Relaxed structures: ZrVI6

In ZrVI6, every V atom was replaced by Nb or Ta. Each began in the structure of ZrVI6, and the atoms and the lattice relaxed within its symmetry.

ZrVI6 (P-31m), spin-polarized, relaxed in rev-vdW-DF2 (VASP):
{"group": "P-31m", "cell": {"a": 7.14, "c": 6.642}, "sites": [["I", "6k", 0, 0.3219, 0.2575], ["V", "1b", 0, 0, 0.5], ["Zr", "1a", 0, 0, 0]]}

ZrNbI6 (P-31m), relaxed in rev-vdW-DF2 (VASP) (doubtful: the cells may be in different spin or electronic states, so their differences needn't come from the stated change):
{"group": "P-31m", "cell": {"a": 7.21, "c": 6.318}, "sites": [["I", "6k", 0, 0.3328, 0.2561], ["Nb", "1b", 0, 0, 0.5], ["Zr", "1a", 0, 0, 0]]}

ZrTaI6 (P-31m), unstable to distortion according to a learned potential, relaxed in rev-vdW-DF2 (VASP) (doubtful: the cells may be in different spin or electronic states, so their differences needn't come from the stated change):
{"group": "P-31m", "cell": {"a": 7.222, "c": 6.256}, "sites": [["I", "6k", 0, 0.3332, 0.2582], ["Ta", "1b", 0, 0, 0.5], ["Zr", "1a", 0, 0, 0]]}

ZrNbI6 (P-31m), held on the lattice of ZrVI6, relaxed in r2SCAN+D3(BJ) (VASP) (doubtful: the cells may be in different spin or electronic states, so their differences needn't come from the stated change):
{"group": "P-31m", "cell": {"a": 7.209, "c": 6.744}, "sites": [["I", "6k", 0, 0.3243, 0.2551], ["Nb", "1b", 0, 0, 0.5], ["Zr", "1a", 0, 0, 0]]}

ZrNbI6 (P-31m), held on the lattice of ZrVI6, relaxed in rev-vdW-DF2 (VASP) (doubtful: the cells may be in different spin or electronic states, so their differences needn't come from the stated change):
{"group": "P-31m", "cell": {"a": 7.142, "c": 6.62}, "sites": [["I", "6k", 0, 0.33, 0.2559], ["Nb", "1b", 0, 0, 0.5], ["Zr", "1a", 0, 0, 0]]}
